Computed properties of MgMnSe2 (P4/mmm)

MgMnSe2 was modelled from MgSe (Fm-3m) by making a 1 + 1 superlattice of Mg and Mn (001) planes.

Our DFT code relaxed the cell in r2SCAN, with our DFT code's soft PAW datasets, plane waves to 500 eV, Gaussian smearing of 0.1 eV. That geometry also served for the hybrid HSE06 (VASP). A copy was also relaxed with PBEsol (our DFT code) and the machine-learned potential PET-OMat-S.

Computing times, on virtual CPUs of a shared AMD EPYC server
Method | k-points | One run
r2SCAN (our DFT code) | 10×10×7 | 59 s on 1 CPU
r2SCAN (VASP) | 10×10×7 | not given
PBEsol (our DFT code) | 10×10×7 | 39 s on 1 CPU
MVS (VASP) | 10×10×7 | not given
rSCAN (VASP) | 10×10×7 | not given
HISS (our DFT code) | 6×6×4 | 60 s on 2 CPUs
HSE06 (VASP) | 6×6×4 | not given
PET-OMat-S | n/a | under 1 s on 1 CPU
PBEsol+DMFT (w2dynamics) | 10×10×6 | not given
One run is the wall time to compute the 4-atom cell from scratch, at fixed geometry with those k-points, plus any analysis of its bands, orbitals and charges, which differs between methods. DMFT's k-points and times are for primitive cells, which can have fewer atoms, and one run covers its bands and all the iterations of its loop.

The formation energy's elemental references include antiferromagnetic fcc Mn. The density of states is a broadened average over interpolated bands, and can be 20% or more from the value at the Fermi level itself. Bulk MgMnSe2 (1 + 1 superlattice) was computed with parallel spins. At its relaxed geometry under PBEsol, the lower of two antiparallel starts ends about 130 meV per magnetic atom lower, so the moment, gap and stability given are not the ground state's.

The crystal is tetragonal (P4/mmm). Its primitive cell in POSCAR format:
MgMnSe2
1.0
3.8661 0 0
0 3.8661 0
0 0 5.4703
Mn Mg Se
1 1 2
Direct
0 0 0
0.5 0.5 0.5
0.5 0.5 0
0 0 0.5

Property | r2SCAN | HSE06 | PBEsol | PET-OMat-S
Band gap (eV) | 0.33 | 1.09 | 0.00 | n/a
Formation energy (eV/atom) | −1.166 | n/a | −0.735 | −0.800
Spin moment per atom (μB) | 1.25 | 1.25 | 1.17 | n/a
Volume per atom (Å³) | 20.44 | n/a | 19.36 | 20.49
Bulk modulus (GPa) | n/a | n/a | n/a | 59
Density of states within 0.4 eV of E_F (states/eV per atom) | n/a | n/a | 0.29 | n/a

In r2SCAN the valence edge is mainly Se p and Mn d; the conduction edge is mainly Mn s. The hybrid HISS in our DFT code disagrees on the band gap, giving 1.49 eV. Dynamical mean-field theory (PBEsol+DMFT in w2dynamics; U = 6 eV and J = 0.76 eV on Mn d; a static U of 3 eV on Se p) describes the paramagnet at 600 K. Such results depend on U and J, and a gap is typically 0.6 eV off. The paramagnet is an insulator, whose gap is set by a wide band with few states. It has a gap of about 1.4 eV and unscreened d moments of up to 4.8 μB.

At 0 K, PBEsol finds no imaginary vibration at the zone centre.